Crystal record: HfZrNbGeO8 (P222)

HfZrNbGeO8 was built from HfZrTi2O8 (P222; itself made from HfO2 by substitution) by replacing Ti by Nb, then replacing 50% of the Nb by Ge in an ordered pattern.

The geometry is from PBE (VASP, 520 eV cutoff) under symmetry constraints. Values from the machine-learned potential MACE-MPA-0 follow a separate relaxation.

Computing times, on virtual CPUs of a shared server
Method | k-points | One run
PBE (VASP) | 7×7×7 | 3.7 min on 2 CPUs
revTPSS (VASP) | 7×7×7 | 3.7 min on 8 CPUs
MACE-MPA-0 | n/a | under 1 s on 1 CPU
One run is the wall time to compute the 12-atom cell from scratch, at fixed geometry with those k-points, plus any analysis of its bands, orbitals and charges, which differs between methods.

The density of states is a broadened average over interpolated bands, and can be 20% or more from the value at the Fermi level itself. The orbitals' densities at the program's own Fermi level add up to more than the PBE density of states. Two such values in three are over 10% too low, and some by half.

data_HfZrNbGeO8
_symmetry_space_group_name_H-M 'P222'
_symmetry_Int_Tables_number 16
_cell_length_a 4.977
_cell_length_b 5.089
_cell_length_c 5.126
_cell_angle_alpha 90
_cell_angle_beta 90
_cell_angle_gamma 90
loop_
_atom_site_label
_atom_site_fract_x
_atom_site_fract_y
_atom_site_fract_z
O1 0.2784 0.7005 0.1941
O2 0.2083 0.1903 0.3073
Ge1 0.5 0.5 0
Nb1 0.5 0 0.5
Zr1 0 0.5 0.5
Hf1 0 0 0

Formation energy (eV/atom): PBE gives −2.758, MACE-MPA-0 gives −2.928
Volume per atom (Å³): PBE gives 10.82, MACE-MPA-0 gives 10.83
Bulk modulus (GPa): MACE-MPA-0 gives 218
Density of states within 0.4 eV of E_F (states/eV per atom): PBE gives 0.22

It has no band gap in PBE, and the states at the Fermi level are mainly Nb d.

At 0 K, MACE-MPA-0 finds no imaginary vibration at the zone centre. Its PBE energy of mixing from HfZrNb2O8 and HfZrGe2O8 in the P422 structure is −38 meV/atom.